Relaxed structures: Al4P3As

One point defect at a time was put into Al4P3As: P vacancy (site 1 of 2); Al-on-As antisite. The perfect cell has 32 atoms. Its lattice was held, and the atoms relaxed.

A neutral P vacancy (site 1 of 2) in Al4P3As (Amm2), 32-atom cell, spin-polarized, relaxed in PBE (VASP):
31
Lattice="7.8665 0 0 -3.9332 -7.8658 0 0 0 -11.1117" pbc="T T T"
Al 0 -7.849 -11.105
Al 0 -3.914 -11.062
P 3.933 -5.837 -9.784
P 0 -5.903 -9.678
P 0 -1.944 -9.72
P 3.933 -1.938 -9.701
Al -2.016 -5.93 -8.342
Al 2.016 -5.93 -8.342
Al 1.953 -1.964 -8.341
Al 5.913 -1.964 -8.341
P 2.006 -3.945 -6.956
P 5.86 -3.945 -6.956
As 1.831 -0.043 -6.818
As 6.035 -0.043 -6.818
Al 0 -4.329 -5.805
Al 3.933 -0.06 -5.568
Al 3.933 -3.994 -5.495
Al 0 -0.379 -5
P 3.933 -1.981 -4.181
P 0 -5.957 -4.133
P 3.933 -5.972 -4.125
Al 1.849 -1.738 -3.008
Al 6.017 -1.738 -3.008
Al -1.987 -5.87 -2.763
Al 1.987 -5.87 -2.763
As 1.912 -3.773 -1.488
As 5.954 -3.773 -1.488
P -1.962 -7.816 -1.385
P 1.962 -7.816 -1.385
Al 3.933 -7.838 -0.014
Al 3.933 -3.83 -0.05

A neutral Al-on-As antisite in Al4P3As (Amm2), 32-atom cell, spin-polarized, relaxed in PBE (VASP):
{"group": "Cmm2", "cell": {"a": 7.866, "b": 15.732, "c": 11.112}, "sites": [["Al", "2b", 0, 0.5, 0.6261], ["Al", "4c", 0.25, 0.25, 0.5011], ["Al", "4c", 0.25, 0.25, 0.9962], ["Al", "4d", 0.246, 0, 0.4856], ["Al", "4d", 0.2493, 0, 0.0019], ["Al", "4e", 0, 0.1244, 0.2488], ["Al", "4e", 0, 0.1277, 0.7508], ["Al", "4e", 0, 0.3693, 0.7632], ["Al", "4e", 0, 0.3778, 0.253], ["As", "2a", 0, 0, 0.6236], ["As", "4e", 0, 0.252, 0.1241], ["P", "2a", 0, 0, 0.1258], ["P", "2b", 0, 0.5, 0.1255], ["P", "4e", 0, 0.2512, 0.6257], ["P", "8f", 0.2454, 0.125, 0.8776], ["P", "8f", 0.2472, 0.1274, 0.3719]]}
